Crystal record: Nb3MoRu5Co3 (Pmm2)

The starting structure is that of NbRu3 (Pm-3m), with 1/3 of the Ru replaced by Co and 1/9 of the Ru replaced by Mo in one ordered arrangement.

PBE: plane-wave DFT (VASP), gave the structure
MACE-MPA-0: machine-learned potential, relaxed for itself
revTPSS: meta-GGA DFT (VASP), relaxed for itself

Computing times, on virtual CPUs of a shared server
Method | k-points | One run
PBE (VASP) | 8×8×3 | 3.2 min on 4 CPUs
revTPSS (VASP) | 8×8×3 | 3.2 min on 16 CPUs
MACE-MPA-0 | n/a | under 1 s on 1 CPU
One run is the wall time to compute the 12-atom cell from scratch, at fixed geometry with those k-points, plus any analysis of its bands, orbitals and charges, which differs between methods.

The density of states is a broadened average over interpolated bands, and can be 20% or more from the value at the Fermi level itself. The properties listed below are for a state with no moment on Co. The k-mesh alone can make changes of about 3% in the density of states, so its trend here is hardly resolved.

Property | PBE | MACE-MPA-0 | revTPSS
Formation energy (eV/atom) | −0.104 | −0.066 | n/a
Volume per atom (Å³) | 14.09 | 14.28 | 13.80
Bulk modulus (GPa) | n/a | 226 | n/a
Density of states within 0.4 eV of E_F (states/eV per atom) | 1.09 | n/a | 1.03

It has no band gap in PBE, and the states at the Fermi level are mainly Ru d and Co d.

At 0 K, MACE-MPA-0 finds it unstable, with imaginary vibration in a supercell of 48 atoms (down to 31i cm⁻¹).

The crystal is orthorhombic (Pmm2). Its primitive cell in POSCAR format:
Nb3MoRu5Co3
1.0
0 0 -3.7539
0 3.8376 0
11.737 0 0
Co Nb Mo Ru
3 3 1 5
Direct
0.5 0.5 0.0079
0.5 0 0.1635
0.5 0.5 0.3212
0 0 0.0066
0 0 0.6798
0 0 0.3135
0 0.5 0.4918
0 0.5 0.8427
0.5 0 0.8446
0.5 0 0.4914
0.5 0.5 0.6718
0 0.5 0.1651